Computed properties of Al5P3Sb2 (Cm)

Al5P3Sb2 was built from In5P3Sb2 (Cm; itself made from InP by substitution) by replacing In by Al.

We optimised the atoms and lattice with plane-wave r2SCAN in VASP, keeping the symmetry. We then ran the hybrid HSE06 (VASP) on the result. For comparison we relaxed it with PBEsol (VASP) and the machine-learned potential PET-MAD-S 1.6.

Computing times, on virtual CPUs of a shared server
Method | k-points | One run
r2SCAN (VASP) | 6×6×6 | not given
r2SCAN (GPAW) | 6×6×6 | 29 min on 8 CPUs
PBEsol (VASP) | 6×6×6 | not given
MS2 (GPAW) | 6×6×6 | 27 min on 8 CPUs
HSE06 (VASP) | 3×3×3 | not given
PET-MAD-S 1.6 | n/a | under 1 s on 1 CPU
One run is the wall time to compute the 10-atom cell from scratch, at fixed geometry with those k-points, plus any analysis of its bands, orbitals and charges, which differs between methods.

The HSE06 k-mesh misses a band edge, which was reached by a step of 0.23 eV along the r2SCAN bands. The formation energy's elemental references include orthorhombic P.

The crystal is monoclinic (Cm). Its primitive cell in extended XYZ format, in Å:
10
Lattice="1.1773 -3.8919 0 5.8413 3.891 0.0007 2.3178 -1.4229 8.6835" pbc="T T T"
P 8.187 0.352 7.384
P 5.881 -2.469 5.821
P 2.309 0.698 0.272
Al 2.388 -1.402 8.518
Al 5.694 1.722 3.69
Al 5.903 -0.338 6.966
Al 3.36 -1.108 1.484
Al 3.627 -3.151 5.408
Sb 2.36 -1.41 3.925
Sb 5.799 -0.37 2.123

Property | r2SCAN | HSE06 | PBEsol | PET-MAD-S 1.6
Band gap (eV) | 0.96 | 1.38 | 0.58 | n/a
Formation energy (eV/atom) | −0.493 | n/a | −0.340 | −0.484
Volume per atom (Å³) | 23.72 | n/a | 23.62 | 23.76
Bulk modulus (GPa) | n/a | n/a | n/a | 66
Harmonic-mean hole mass (m_e) | 0.32 | n/a | 0.30 | n/a

In r2SCAN the gap is indirect; the valence edge is mainly Sb p.

At 0 K, PET-MAD-S 1.6 finds no imaginary vibration in a supercell of 80 atoms.